Relaxed structures: Ta3CP2

In Ta3CP2, every Ta atom was replaced by Nb or W. Each began in the structure of Ta3CP2, and the atoms and the lattice relaxed within its symmetry.

W3CP2 (R32), held on the lattice of Ta3CP2, relaxed in PBEsol:
{"group": "R32", "cell": {"a": 5.588, "c": 9.432}, "sites": [["C", "3a", 0, 0, 0], ["P", "6c", 0, 0, 0.3422], ["W", "9e", 0, 0.6415, 0.5]]}
